Relaxed structures: LiAgCl2

One point defect at a time was put into LiAgCl2: Li vacancy; Cl vacancy; Li-on-Ag antisite. The perfect cell has 32 atoms. Its lattice was held, and the atoms relaxed.

LiAgCl2 (I-42d), relaxed in r2SCAN+D3(BJ):
{"group": "I-42d", "cell": {"a": 5.772, "c": 10.857}, "sites": [["Ag", "4b", 0, 0, 0.5], ["Cl", "8d", 0.2131, 0.75, 0.125], ["Li", "4a", 0, 0, 0]]}

A neutral Li vacancy in LiAgCl2 (I-42d), 32-atom cell, spin-polarized, relaxed in r2SCAN:
{"group": "I-4", "cell": {"a": 8.192, "c": 22.142}, "sites": [["Ag", "4e", 0, 0, 0.2498], ["Ag", "4f", 0, 0.5, 0.0182], ["Ag", "8g", 0.2374, 0.2518, 0.3841], ["Cl", "8g", 0.0061, 0.266, 0.6865], ["Cl", "8g", 0.0116, 0.7562, 0.941], ["Cl", "8g", 0.0151, 0.2654, 0.1853], ["Cl", "8g", 0.0286, 0.7765, 0.4394], ["Li", "2a", 0, 0, 0], ["Li", "2c", 0, 0.5, 0.25], ["Li", "2d", 0, 0.5, 0.75], ["Li", "8g", 0.2437, 0.256, 0.6242]]}

A neutral Li vacancy in LiAgCl2 (I-42d), 32-atom cell, spin-polarized, relaxed in PBEsol:
{"group": "I-4", "cell": {"a": 8.012, "c": 22.477}, "sites": [["Ag", "4e", 0, 0, 0.2507], ["Ag", "4f", 0, 0.5, 0.0178], ["Ag", "8g", 0.2393, 0.2571, 0.3832], ["Cl", "8g", 0.0018, 0.2635, 0.6862], ["Cl", "8g", 0.01, 0.7529, 0.9412], ["Cl", "8g", 0.0143, 0.2617, 0.1858], ["Cl", "8g", 0.0238, 0.7771, 0.4392], ["Li", "2a", 0, 0, 0], ["Li", "2c", 0, 0.5, 0.25], ["Li", "2d", 0, 0.5, 0.75], ["Li", "8g", 0.2426, 0.2551, 0.6238]]}

A neutral Li vacancy in LiAgCl2 (I-42d), 32-atom cell, spin-polarized, relaxed in r2SCAN+D3(BJ):
{"group": "I-4", "cell": {"a": 8.162, "c": 21.713}, "sites": [["Ag", "4e", 0, 0, 0.2492], ["Ag", "4f", 0, 0.5, 0.024], ["Ag", "8g", 0.2326, 0.2544, 0.3868], ["Cl", "8g", 0.0018, 0.2663, 0.6862], ["Cl", "8g", 0.0101, 0.7541, 0.9422], ["Cl", "8g", 0.0171, 0.2666, 0.1844], ["Cl", "8g", 0.0354, 0.782, 0.4414], ["Li", "2a", 0, 0, 0], ["Li", "2c", 0, 0.5, 0.25], ["Li", "2d", 0, 0.5, 0.75], ["Li", "8g", 0.2398, 0.7401, 0.8757]]}

A neutral Cl vacancy in LiAgCl2 (I-42d), 32-atom cell, spin-polarized, relaxed in r2SCAN:
{"group": "C2", "cell": {"a": 11.585, "b": 11.585, "c": 12.495, "beta": 117.62}, "sites": [["Ag", "4c", 0.0441, 0.7154, 0.4153], ["Ag", "4c", 0.0595, 0.9281, 0.8716], ["Ag", "4c", 0.0689, 0.4431, 0.8734], ["Ag", "4c", 0.0716, 0.1861, 0.3813], ["Cl", "2a", 0, 0.0707, 0], ["Cl", "2a", 0, 0.5787, 0], ["Cl", "2b", 0, 0.3277, 0.5], ["Cl", "4c", 0.1364, 0.3097, 0.2425], ["Cl", "4c", 0.1365, 0.0581, 0.7446], ["Cl", "4c", 0.1376, 0.8029, 0.2704], ["Cl", "4c", 0.1384, 0.568, 0.743], ["Cl", "4c", 0.2401, 0.5474, 0.4936], ["Cl", "4c", 0.2497, 0.7918, 0.0089], ["Li", "4c", 0.1861, 0.6854, 0.1373], ["Li", "4c", 0.188, 0.184, 0.1194], ["Li", "4c", 0.1889, 0.4367, 0.6242], ["Li", "4c", 0.2073, 0.9412, 0.6351]]}

A neutral Cl vacancy in LiAgCl2 (I-42d), 32-atom cell, spin-polarized, relaxed in PBEsol:
{"group": "C2", "cell": {"a": 11.331, "b": 11.331, "c": 12.586, "beta": 116.75}, "sites": [["Ag", "4c", 0.0442, 0.7098, 0.4153], ["Ag", "4c", 0.0591, 0.9299, 0.8707], ["Ag", "4c", 0.0683, 0.1858, 0.3793], ["Ag", "4c", 0.0697, 0.4441, 0.8729], ["Cl", "2a", 0, 0.0685, 0], ["Cl", "2a", 0, 0.5756, 0], ["Cl", "2b", 0, 0.326, 0.5], ["Cl", "4c", 0.1319, 0.8031, 0.2711], ["Cl", "4c", 0.1323, 0.3095, 0.2428], ["Cl", "4c", 0.1368, 0.0589, 0.7459], ["Cl", "4c", 0.1369, 0.5683, 0.7426], ["Cl", "4c", 0.2434, 0.5496, 0.495], ["Cl", "4c", 0.2484, 0.7956, 0.0082], ["Li", "4c", 0.1837, 0.687, 0.1368], ["Li", "4c", 0.1881, 0.1851, 0.1195], ["Li", "4c", 0.1904, 0.4363, 0.6241], ["Li", "4c", 0.2048, 0.9382, 0.6337]]}

A neutral Cl vacancy in LiAgCl2 (I-42d), 32-atom cell, spin-polarized, relaxed in r2SCAN+D3(BJ):
{"group": "C2", "cell": {"a": 11.543, "b": 11.543, "c": 12.295, "beta": 118.0}, "sites": [["Ag", "4c", 0.0452, 0.7215, 0.4155], ["Ag", "4c", 0.0626, 0.9256, 0.8737], ["Ag", "4c", 0.065, 0.4437, 0.8695], ["Ag", "4c", 0.0748, 0.1863, 0.383], ["Cl", "2a", 0, 0.07, 0], ["Cl", "2a", 0, 0.5798, 0], ["Cl", "2b", 0, 0.3283, 0.5], ["Cl", "4c", 0.1332, 0.0558, 0.7411], ["Cl", "4c", 0.1364, 0.5713, 0.7414], ["Cl", "4c", 0.1399, 0.8043, 0.271], ["Cl", "4c", 0.1402, 0.3096, 0.2434], ["Cl", "4c", 0.2365, 0.5472, 0.4903], ["Cl", "4c", 0.2468, 0.2905, 0.9866], ["Li", "4c", 0.1875, 0.1839, 0.1178], ["Li", "4c", 0.1876, 0.4388, 0.624], ["Li", "4c", 0.1886, 0.6827, 0.1407], ["Li", "4c", 0.1985, 0.9362, 0.6282]]}

A neutral Li-on-Ag antisite in LiAgCl2 (I-42d), 32-atom cell, relaxed in r2SCAN:
{"group": "I-4", "cell": {"a": 8.192, "c": 22.142}, "sites": [["Ag", "2b", 0, 0, 0.5], ["Ag", "2c", 0, 0.5, 0.25], ["Ag", "2d", 0, 0.5, 0.75], ["Ag", "8g", 0.2438, 0.7535, 0.8768], ["Cl", "8g", 0.0162, 0.2681, 0.4374], ["Cl", "8g", 0.0167, 0.7636, 0.6847], ["Cl", "8g", 0.0177, 0.7698, 0.1885], ["Cl", "8g", 0.0177, 0.2505, 0.9429], ["Li", "2a", 0, 0, 0], ["Li", "4e", 0, 0, 0.2531], ["Li", "4f", 0, 0.5, 0.5009], ["Li", "8g", 0.2464, 0.2465, 0.8767]]}

A neutral Li-on-Ag antisite in LiAgCl2 (I-42d), 32-atom cell, relaxed in PBEsol:
{"group": "I-4", "cell": {"a": 8.012, "c": 22.477}, "sites": [["Ag", "2b", 0, 0, 0.5], ["Ag", "2c", 0, 0.5, 0.25], ["Ag", "2d", 0, 0.5, 0.75], ["Ag", "8g", 0.2429, 0.7537, 0.8773], ["Cl", "8g", 0.0123, 0.7614, 0.6853], ["Cl", "8g", 0.0137, 0.2652, 0.4374], ["Cl", "8g", 0.0147, 0.7665, 0.1881], ["Cl", "8g", 0.0164, 0.2502, 0.9423], ["Li", "2a", 0, 0, 0], ["Li", "4e", 0, 0, 0.2524], ["Li", "4f", 0, 0.5, 0.5007], ["Li", "8g", 0.2471, 0.2482, 0.8761]]}

A neutral Li-on-Ag antisite in LiAgCl2 (I-42d), 32-atom cell, relaxed in r2SCAN+D3(BJ):
{"group": "I-4", "cell": {"a": 8.162, "c": 21.713}, "sites": [["Ag", "2b", 0, 0, 0.5], ["Ag", "2c", 0, 0.5, 0.25], ["Ag", "2d", 0, 0.5, 0.75], ["Ag", "8g", 0.2432, 0.7541, 0.8768], ["Cl", "8g", 0.0167, 0.2691, 0.4373], ["Cl", "8g", 0.0175, 0.764, 0.6843], ["Cl", "8g", 0.0187, 0.2503, 0.9433], ["Cl", "8g", 0.0187, 0.7711, 0.1889], ["Li", "2a", 0, 0, 0], ["Li", "4e", 0, 0, 0.2538], ["Li", "4f", 0, 0.5, 0.5012], ["Li", "8g", 0.2461, 0.7537, 0.1231]]}
